Relaxed structures: InScO3

Films of InScO3 with (11-20) faces were cut to different thicknesses. Each has the bulk's composition, and bare surfaces. The in-plane lattice was held at the bulk's, and all atoms relaxed.

InScO3 (P3m1), relaxed in r2SCAN (VASP):
{"group": "P3m1", "cell": {"a": 3.383, "c": 5.963}, "sites": [["In", "1c", "2/3", "1/3", 0.2229], ["O", "1a", 0, 0, 0.3624], ["O", "1b", "1/3", "2/3", 0.0025], ["O", "1c", "2/3", "1/3", 0.6699], ["Sc", "1a", 0, 0, 0.7424]]}

InScO3 (P3m1), relaxed in PBEsol (Quantum ESPRESSO):
{"group": "P3m1", "cell": {"a": 3.361, "c": 5.938}, "sites": [["In", "1c", "2/3", "1/3", 0.2214], ["O", "1a", 0, 0, 0.3636], ["O", "1b", "1/3", "2/3", 0.0017], ["O", "1c", "2/3", "1/3", 0.671], ["Sc", "1a", 0, 0, 0.7424]]}

The (11-20) surface of InScO3 (P3m1), 6.7 Å film, relaxed in r2SCAN (VASP):
20
Lattice="5.9631 0 0 0 5.8602 0 0 0 18.0567" pbc="T T F"
O 3.708 2.897 6.289
O 2.294 4.996 6.411
Sc 1.709 3.027 6.597
O 5.844 0.708 6.719
In 4.42 4.928 6.71
O 0.094 3.887 7.673
In 4.656 1.994 7.921
Sc 1.461 5.817 8.013
O 1.791 1.937 8.223
O 3.838 0.087 8.497
O 3.838 3.017 9.56
O 1.791 4.867 9.833
Sc 1.461 2.887 10.043
In 4.656 4.924 10.136
O 0.094 0.957 10.384
In 4.42 1.998 11.347
O 5.844 3.638 11.338
Sc 1.709 0.096 11.459
O 2.294 2.066 11.645
O 3.708 5.827 11.767

The (11-20) surface of InScO3 (P3m1), 6.7 Å film, relaxed in PBEsol (Quantum ESPRESSO):
20
Lattice="5.9375 0 0 0 5.8217 0 0 0 18.0567" pbc="T T F"
O 3.695 2.885 6.302
O 2.275 4.961 6.438
Sc 1.704 3.007 6.616
O 5.821 0.699 6.733
In 4.399 4.895 6.731
O 0.103 3.864 7.694
In 4.641 1.983 7.928
Sc 1.45 5.776 8.029
O 1.789 1.921 8.222
O 3.81 0.089 8.503
O 3.81 3 9.554
O 1.789 4.832 9.834
Sc 1.45 2.865 10.028
In 4.641 4.893 10.129
O 0.103 0.953 10.363
In 4.399 1.984 11.326
O 5.821 3.61 11.323
Sc 1.704 0.096 11.44
O 2.275 2.05 11.619
O 3.695 5.795 11.754

The (11-20) surface of InScO3 (P3m1), 8.4 Å film, relaxed in r2SCAN (VASP):
25
Lattice="5.9631 0 0 0 5.8602 0 0 0 19.7422" pbc="T T F"
O 0.854 4.111 5.683
Sc 1.755 2.614 6.391
O 3.77 3.116 6.511
In 5.096 4.811 6.519
O 0.249 0.999 6.78
O 3.592 0.058 7.468
Sc 1.601 0.095 8.121
In 4.56 1.9 8.077
O 2.005 2.062 8.334
O 0.201 4.281 8.412
O 5.607 0.936 9.871
O 3.915 2.997 9.871
Sc 1.658 3.264 9.871
In 4.637 4.932 9.871
O 2.411 5.213 9.871
O 0.201 4.281 11.33
O 2.005 2.062 11.408
Sc 1.601 0.095 11.621
In 4.56 1.9 11.665
O 3.592 0.058 12.274
O 0.249 0.999 12.962
O 3.77 3.116 13.231
In 5.096 4.811 13.223
Sc 1.755 2.614 13.351
O 0.854 4.111 14.059

The (11-20) surface of InScO3 (P3m1), 8.4 Å film, relaxed in PBEsol (Quantum ESPRESSO):
25
Lattice="5.9375 0 0 0 5.8217 0 0 0 19.7422" pbc="T T F"
O 0.844 4.08 5.705
Sc 1.742 2.6 6.425
O 3.741 3.096 6.535
In 5.076 4.778 6.541
O 0.257 0.994 6.796
O 3.573 0.064 7.47
Sc 1.601 0.094 8.129
In 4.55 1.887 8.084
O 1.988 2.045 8.351
O 0.21 4.253 8.421
O 5.584 0.931 9.871
O 3.891 2.977 9.871
Sc 1.651 3.246 9.871
In 4.622 4.898 9.871
O 2.399 5.177 9.871
O 0.21 4.253 11.321
O 1.988 2.045 11.391
Sc 1.601 0.094 11.614
In 4.55 1.887 11.658
O 3.573 0.064 12.272
O 0.257 0.994 12.946
O 3.741 3.096 13.207
In 5.076 4.778 13.201
Sc 1.742 2.6 13.317
O 0.844 4.08 14.038

The (11-20) surface of InScO3 (P3m1), 10.1 Å film, relaxed in r2SCAN (VASP):
30
Lattice="5.9631 0 0 0 5.8602 0 0 0 21.4278" pbc="T T F"
O 4.092 2.88 6.322
Sc 2.112 2.865 6.352
O 2.198 4.772 6.441
O 5.874 0.585 6.716
In 4.497 4.902 6.791
O 1.676 2.053 8.014
In 4.887 1.958 8.144
Sc 1.463 5.811 8.089
O 3.632 0.201 8.311
O 5.82 4.055 8.383
O 3.684 2.913 9.71
O 5.898 1.053 9.946
Sc 1.449 2.986 9.87
O 1.945 4.929 9.879
In 4.44 4.916 9.963
O 1.945 1.999 11.549
In 4.44 1.986 11.465
O 5.898 3.983 11.482
Sc 1.449 0.056 11.557
O 3.684 5.843 11.717
O 5.82 1.125 13.045
O 3.632 3.131 13.117
Sc 1.463 2.881 13.339
In 4.887 4.888 13.284
O 1.676 4.983 13.414
In 4.497 1.972 14.637
O 5.874 3.515 14.712
O 2.198 1.842 14.987
Sc 2.112 5.795 15.076
O 4.092 5.811 15.106

The (11-20) surface of InScO3 (P3m1), 10.1 Å film, relaxed in PBEsol (Quantum ESPRESSO):
30
Lattice="5.9375 0 0 0 5.8217 0 0 0 21.4278" pbc="T T F"
O 4.071 2.867 6.336
Sc 2.103 2.858 6.385
O 2.173 4.748 6.474
O 5.849 0.587 6.746
In 4.481 4.869 6.815
O 1.687 2.037 8.035
Sc 1.455 5.775 8.112
In 4.859 1.945 8.158
O 3.612 0.193 8.329
O 5.801 4.02 8.396
O 3.663 2.892 9.721
O 5.882 1.044 9.948
Sc 1.442 2.963 9.875
O 1.926 4.895 9.884
In 4.433 4.88 9.968
O 1.926 1.984 11.544
In 4.433 1.97 11.46
O 5.882 3.955 11.48
Sc 1.442 0.053 11.553
O 3.663 5.803 11.706
O 5.801 1.109 13.031
O 3.612 3.104 13.098
Sc 1.455 2.865 13.316
In 4.859 4.856 13.269
O 1.687 4.948 13.393
In 4.481 1.958 14.613
O 5.849 3.497 14.682
O 2.173 1.837 14.954
Sc 2.103 5.769 15.043
O 4.071 5.778 15.092

The (11-20) surface of InScO3 (P3m1), 11.8 Å film, relaxed in r2SCAN (VASP):
35
Lattice="5.9631 0 0 0 5.8602 0 0 0 23.1133" pbc="T T F"
O 1.143 4.499 6.246
Sc 1.786 2.675 6.444
O 3.823 3.076 6.36
In 5.076 4.753 6.62
O 0.277 1.163 6.705
O 3.698 5.832 7.708
Sc 1.53 0.045 8.033
In 4.596 1.951 8.106
O 2.177 2.004 8.258
O 5.888 3.86 8.52
O 5.821 0.836 9.579
Sc 1.553 3.072 9.833
O 2.154 5.003 9.771
In 4.51 4.932 9.864
O 3.79 2.91 10.03
O 3.771 0.176 11.557
O 1.319 1.974 11.557
In 4.924 1.972 11.557
O 0.105 4.265 11.557
Sc 1.573 5.826 11.557
O 3.79 2.91 13.084
In 4.51 4.932 13.249
Sc 1.553 3.072 13.28
O 2.154 5.003 13.342
O 5.821 0.836 13.535
O 5.888 3.86 14.593
O 2.177 2.004 14.856
In 4.596 1.951 15.008
Sc 1.53 0.045 15.081
O 3.698 5.832 15.405
O 0.277 1.163 16.408
In 5.076 4.753 16.493
Sc 1.786 2.675 16.669
O 3.823 3.076 16.753
O 1.143 4.499 16.867

The (11-20) surface of InScO3 (P3m1), 11.8 Å film, relaxed in PBEsol (Quantum ESPRESSO):
35
Lattice="5.9375 0 0 0 5.8217 0 0 0 23.1133" pbc="T T F"
O 1.139 4.492 6.284
O 3.79 3.056 6.4
Sc 1.761 2.67 6.499
O 0.278 1.173 6.738
In 5.051 4.711 6.658
O 3.688 5.785 7.755
Sc 1.51 0.047 8.065
In 4.578 1.934 8.128
O 2.165 1.981 8.288
O 5.883 3.832 8.54
O 5.817 0.826 9.597
Sc 1.541 3.05 9.847
O 2.137 4.965 9.791
In 4.489 4.9 9.873
O 3.778 2.889 10.029
O 3.755 0.177 11.557
O 1.343 1.961 11.557
In 4.909 1.965 11.557
O 0.107 4.223 11.557
Sc 1.555 5.785 11.557
O 3.778 2.889 13.085
In 4.489 4.9 13.241
Sc 1.541 3.05 13.266
O 2.137 4.965 13.322
O 5.817 0.826 13.516
O 5.883 3.832 14.573
O 2.165 1.981 14.825
Sc 1.51 0.047 15.048
In 4.578 1.934 14.985
O 3.688 5.785 15.358
O 0.278 1.173 16.375
In 5.051 4.711 16.455
Sc 1.761 2.67 16.614
O 3.79 3.056 16.713
O 1.139 4.492 16.83
